Relaxed structures: CsAuAgCl3

Biaxial strain was applied to CsAuAgCl3 in the (001) plane. Positive strain is tensile. Indices refer to the conventional cell of the ordered crystal (Ama2). The atoms and the rest of the lattice relaxed, so that the only stress is the imposed one.

CsAuAgCl3 (Ama2), +1.2% biaxial strain in the (001) plane, relaxed in PBE:
{"group": "Ama2", "cell": {"a": 6.299, "b": 14.529, "c": 9.363}, "sites": [["Ag", "4a", 0, 0, 0.8815], ["Au", "4a", 0, 0, 0.208], ["Cl", "4b", 0.25, 0.1317, 0.9462], ["Cl", "4b", 0.25, 0.3824, 0.7273], ["Cl", "4b", 0.25, 0.418, 0.1732], ["Cs", "4b", 0.25, 0.1511, 0.5638]]}

CsAuAgCl3 (Ama2), +2.4% biaxial strain in the (001) plane, relaxed in PBE:
{"group": "Ama2", "cell": {"a": 6.373, "b": 14.701, "c": 9.344}, "sites": [["Ag", "4a", 0, 0, 0.8808], ["Au", "4a", 0, 0, 0.2074], ["Cl", "4b", 0.25, 0.1291, 0.946], ["Cl", "4b", 0.25, 0.385, 0.7254], ["Cl", "4b", 0.25, 0.4191, 0.1731], ["Cs", "4b", 0.25, 0.1495, 0.5672]]}

CsAuAgCl3 (Ama2), +3.6% biaxial strain in the (001) plane, relaxed in PBE:
{"group": "Ama2", "cell": {"a": 6.448, "b": 14.874, "c": 9.326}, "sites": [["Ag", "4a", 0, 0, 0.8802], ["Au", "4a", 0, 0, 0.2069], ["Cl", "4b", 0.25, 0.1266, 0.9459], ["Cl", "4b", 0.25, 0.3876, 0.7239], ["Cl", "4b", 0.25, 0.4202, 0.1733], ["Cs", "4b", 0.25, 0.1476, 0.5699]]}

CsAuAgCl3 (Ama2), +3.6% biaxial strain in the (001) plane, other dimensions held, relaxed in PBE:
{"group": "Ama2", "cell": {"a": 6.448, "b": 14.874, "c": 9.387}, "sites": [["Ag", "4a", 0, 0, 0.8805], ["Au", "4a", 0, 0, 0.2058], ["Cl", "4b", 0.25, 0.1264, 0.9453], ["Cl", "4b", 0.25, 0.3876, 0.7228], ["Cl", "4b", 0.25, 0.4203, 0.1742], ["Cs", "4b", 0.25, 0.1471, 0.5714]]}
